Computed properties of Cu4BiP3S4 (Pm)

Cu4BiP3S4 was derived from Cu4BiAs3S4 (Pm; itself made from CuAsS by substitution) by replacing As by P.

Method
VASP relaxed the cell in PBEsol, with PBE PAW potentials (P, S, Cu, Bi_d), a 500 eV cutoff, Gaussian smearing of 0.1 eV. A copy was also relaxed with the machine-learned potential PET-MAD-S 1.6.

Computing times, on virtual CPUs of a shared server
Method | k-points | One run
PBEsol (VASP) | 6×8×3 | 2.5 min on 6 CPUs
PET-MAD-S 1.6 | n/a | under 1 s on 1 CPU
One run is the wall time to compute the 12-atom cell from scratch, at fixed geometry with those k-points, plus any analysis of its bands, orbitals and charges, which differs between methods.

The density of states is a broadened average over interpolated bands, and can be 20% or more from the value at the Fermi level itself. The formation energy's elemental references include orthorhombic P and the S8 molecule.

Properties
Method | Formation energy (eV/atom) | Volume per atom (Å³) | Bulk modulus (GPa) | Density of states within 0.4 eV of E_F (states/eV per atom)
PBEsol | −0.189 | 18.57 | n/a | 0.15
PET-MAD-S 1.6 | −0.254 | 19.02 | 72 | n/a

It has no band gap in PBEsol, and the states at the Fermi level are mainly Cu d and S p.

Stability
At 0 K, PET-MAD-S 1.6 finds no imaginary vibration in a supercell of 48 atoms.

Structure
The crystal is monoclinic (Pm). Its primitive cell in POSCAR format:
Cu4BiP3S4
1.0
5.2304 0 0.0167
0 3.7584 0
0.0337 0 11.3344
S Cu P Bi
4 4 3 1
Direct
0.8267 0 0.8443
0.669 0 0.3085
0.1785 0.5 0.1535
0.3178 0.5 0.6686
0.4262 0.5 0.3212
0.9301 0 0.1514
0.5221 0 0.7093
0.0879 0.5 0.8419
0.6362 0 0.0108
0.1875 0.5 0.4851
0.3755 0.5 0.9884
0.8424 0 0.5171